Relaxed structures: BaS

Hydrostatic pressure was applied to BaS. The atoms and the lattice relaxed at each pressure.

BaS (Fm-3m), relaxed in PBEsol (Quantum ESPRESSO):
{"group": "Fm-3m", "cell": {"a": 6.343}, "sites": [["Ba", "4a", 0, 0, 0], ["S", "4b", 0, 0, 0.5]]}

BaS (Fm-3m), relaxed in PBEsol+D3(BJ) (GPAW):
{"group": "Fm-3m", "cell": {"a": 6.276}, "sites": [["Ba", "4a", 0, 0, 0], ["S", "4b", 0, 0, 0.5]]}

BaS (Fm-3m), relaxed in revTPSS (VASP):
{"group": "Fm-3m", "cell": {"a": 6.414}, "sites": [["Ba", "4a", 0, 0, 0], ["S", "4b", 0, 0, 0.5]]}

BaS (Fm-3m), relaxed in WC (SIESTA):
{"group": "Fm-3m", "cell": {"a": 6.333}, "sites": [["Ba", "4a", 0, 0, 0], ["S", "4b", 0, 0, 0.5]]}

BaS (Fm-3m), at 1.5 GPa, relaxed in PBEsol (Quantum ESPRESSO):
{"group": "Fm-3m", "cell": {"a": 6.279}, "sites": [["Ba", "4a", 0, 0, 0], ["S", "4b", 0, 0, 0.5]]}

BaS (Fm-3m), at 1.5 GPa, relaxed in PBEsol+D3(BJ) (GPAW):
{"group": "Fm-3m", "cell": {"a": 6.218}, "sites": [["Ba", "4a", 0, 0, 0], ["S", "4b", 0, 0, 0.5]]}

BaS (Fm-3m), at 1.5 GPa, relaxed in revTPSS (VASP):
{"group": "Fm-3m", "cell": {"a": 6.346}, "sites": [["Ba", "4a", 0, 0, 0], ["S", "4b", 0, 0, 0.5]]}

BaS (Fm-3m), at 1.5 GPa, relaxed in WC (SIESTA):
{"group": "Fm-3m", "cell": {"a": 6.273}, "sites": [["Ba", "4a", 0, 0, 0], ["S", "4b", 0, 0, 0.5]]}

BaS (Fm-3m), at 3 GPa, relaxed in PBEsol (Quantum ESPRESSO):
{"group": "Fm-3m", "cell": {"a": 6.224}, "sites": [["Ba", "4a", 0, 0, 0], ["S", "4b", 0, 0, 0.5]]}

BaS (Fm-3m), at 3 GPa, relaxed in PBEsol+D3(BJ) (GPAW):
{"group": "Fm-3m", "cell": {"a": 6.167}, "sites": [["Ba", "4a", 0, 0, 0], ["S", "4b", 0, 0, 0.5]]}

BaS (Fm-3m), at 3 GPa, relaxed in revTPSS (VASP):
{"group": "Fm-3m", "cell": {"a": 6.286}, "sites": [["Ba", "4a", 0, 0, 0], ["S", "4b", 0, 0, 0.5]]}

BaS (Fm-3m), at 3 GPa, relaxed in WC (SIESTA):
{"group": "Fm-3m", "cell": {"a": 6.223}, "sites": [["Ba", "4a", 0, 0, 0], ["S", "4b", 0, 0, 0.5]]}

BaS (Fm-3m), at 6 GPa, relaxed in PBEsol (Quantum ESPRESSO):
{"group": "Fm-3m", "cell": {"a": 6.13}, "sites": [["Ba", "4a", 0, 0, 0], ["S", "4b", 0, 0, 0.5]]}

BaS (Fm-3m), at 6 GPa, relaxed in PBEsol+D3(BJ) (GPAW):
{"group": "Fm-3m", "cell": {"a": 6.08}, "sites": [["Ba", "4a", 0, 0, 0], ["S", "4b", 0, 0, 0.5]]}

BaS (Fm-3m), at 6 GPa, relaxed in revTPSS (VASP):
{"group": "Fm-3m", "cell": {"a": 6.186}, "sites": [["Ba", "4a", 0, 0, 0], ["S", "4b", 0, 0, 0.5]]}

BaS (Fm-3m), at 6 GPa, relaxed in WC (SIESTA):
{"group": "Fm-3m", "cell": {"a": 6.133}, "sites": [["Ba", "4a", 0, 0, 0], ["S", "4b", 0, 0, 0.5]]}
